Relaxed structures: Sc2InN

One point defect at a time was put into Sc2InN: N vacancy; Sc vacancy (4-fold site). The perfect cell has 32 atoms. Its lattice was held, and the atoms relaxed.

Sc2InN (Cmcm), relaxed in PBEsol:
{"group": "Cmcm", "cell": {"a": 3.234, "b": 18.061, "c": 4.494}, "sites": [["In", "4c", 0, 0.4533, 0.25], ["N", "4c", 0, 0.2976, 0.75], ["Sc", "4c", 0, 0.1199, 0.25], ["Sc", "4c", 0, 0.2856, 0.25]]}

A neutral N vacancy in Sc2InN (Cmcm), 32-atom cell, relaxed in r2SCAN:
31
Lattice="6.5424 0 4.5214 6.5424 0 -4.5214 1.6356 9.1148 -4.5214" pbc="T T T"
N 8.169 3.663 -5.652
Sc 6.544 5.218 -5.652
In 6.519 8.259 -5.652
In 9.828 8.282 -5.652
In 8.175 0.822 -3.399
In 4.908 0.898 -3.357
Sc 4.907 3.936 -3.443
Sc 8.178 3.904 -3.391
N 3.261 5.42 -3.383
N 6.554 5.419 -3.384
N 9.803 5.42 -3.399
Sc 1.632 6.928 -3.378
Sc 4.911 6.911 -3.358
Sc 8.175 6.928 -3.404
Sc 11.453 6.911 -3.424
Sc 11.449 3.936 -3.339
Sc 3.156 2.121 -1.13
Sc 6.658 2.122 -1.13
Sc 9.832 2.173 -1.13
Sc 13.065 2.176 -1.13
N 8.184 3.667 -1.13
N 11.448 3.694 -1.13
Sc 9.812 5.215 -1.13
Sc 3.209 5.251 -1.13
Sc 6.608 5.268 -1.13
In 9.818 8.24 -1.13
In 6.551 8.321 -1.13
In 8.175 0.822 1.138
In 4.908 0.898 1.097
Sc 8.178 3.904 1.13
N 6.554 5.419 1.124

A neutral N vacancy in Sc2InN (Cmcm), 32-atom cell, relaxed in PBEsol:
31
Lattice="6.4688 0 4.4943 6.4688 0 -4.4943 1.6172 9.0305 -4.4943" pbc="T T T"
N 8.086 3.631 -5.618
Sc 6.474 5.164 -5.618
In 6.45 8.173 -5.618
In 9.711 8.2 -5.618
In 8.085 0.827 -3.378
Sc 4.851 3.892 -3.43
Sc 8.086 3.869 -3.37
N 3.23 5.375 -3.362
N 6.474 5.373 -3.363
N 9.699 5.375 -3.379
Sc 1.614 6.864 -3.361
Sc 8.083 6.864 -3.38
Sc 11.324 6.853 -3.398
In 4.852 0.889 -3.34
Sc 11.32 3.892 -3.312
Sc 4.855 6.853 -3.344
Sc 3.137 2.105 -1.124
Sc 6.567 2.105 -1.124
Sc 9.717 2.152 -1.124
Sc 12.922 2.154 -1.124
N 8.084 3.634 -1.124
N 11.319 3.657 -1.124
Sc 3.172 5.199 -1.124
Sc 6.534 5.214 -1.124
Sc 9.697 5.163 -1.124
In 6.477 8.233 -1.124
In 9.707 8.163 -1.124
In 8.085 0.827 1.131
In 4.852 0.889 1.093
Sc 8.086 3.869 1.123
N 6.474 5.373 1.115

A neutral Sc vacancy (4-fold site) in Sc2InN (Cmcm), 32-atom cell, relaxed in r2SCAN:
31
Lattice="6.5424 0 4.5214 6.5424 0 -4.5214 1.6356 9.1148 -4.5214" pbc="T T T"
N 8.027 3.626 -5.652
Sc 6.523 5.172 -5.652
In 9.819 8.219 -5.652
In 6.607 8.257 -5.652
N 3.271 5.465 -3.5
In 4.88 0.839 -3.379
In 8.203 0.855 -3.382
Sc 8.222 3.932 -3.433
Sc 11.403 3.929 -3.433
N 6.543 5.394 -3.391
Sc 1.673 6.921 -3.43
Sc 4.871 6.92 -3.429
Sc 8.216 6.921 -3.352
Sc 11.413 6.92 -3.353
Sc 4.86 3.929 -3.349
N 9.813 5.465 -3.282
Sc 13.039 2.144 -1.13
Sc 6.588 2.152 -1.13
Sc 9.811 2.211 -1.13
Sc 3.269 2.357 -1.13
N 5.052 3.628 -1.13
N 8.17 3.702 -1.13
N 11.456 3.696 -1.13
Sc 6.559 5.172 -1.13
Sc 9.815 5.207 -1.13
In 6.496 8.261 -1.13
In 9.811 8.315 -1.13
In 4.88 0.839 1.118
In 8.203 0.855 1.122
N 6.543 5.394 1.13
Sc 8.222 3.932 1.172

A neutral Sc vacancy (4-fold site) in Sc2InN (Cmcm), 32-atom cell, relaxed in PBEsol:
31
Lattice="6.4688 0 4.4943 6.4688 0 -4.4943 1.6172 9.0305 -4.4943" pbc="T T T"
N 7.949 3.588 -5.618
Sc 6.458 5.127 -5.618
In 9.71 8.123 -5.618
In 6.512 8.18 -5.618
N 3.234 5.413 -3.473
In 4.83 0.841 -3.358
In 8.105 0.85 -3.36
Sc 8.124 3.893 -3.409
Sc 11.281 3.891 -3.41
N 6.47 5.361 -3.371
Sc 1.649 6.857 -3.4
Sc 4.821 6.853 -3.399
Sc 4.812 3.891 -3.331
N 9.702 5.413 -3.268
Sc 8.117 6.857 -3.341
Sc 11.29 6.853 -3.342
Sc 6.518 2.135 -1.124
Sc 12.888 2.127 -1.124
Sc 9.701 2.183 -1.124
Sc 3.232 2.332 -1.124
N 4.984 3.592 -1.124
N 8.086 3.665 -1.124
N 11.32 3.66 -1.124
Sc 6.478 5.128 -1.124
Sc 9.704 5.161 -1.124
In 6.431 8.184 -1.124
In 9.705 8.228 -1.124
In 4.83 0.841 1.111
In 8.105 0.85 1.113
N 6.47 5.361 1.124
Sc 8.124 3.893 1.162
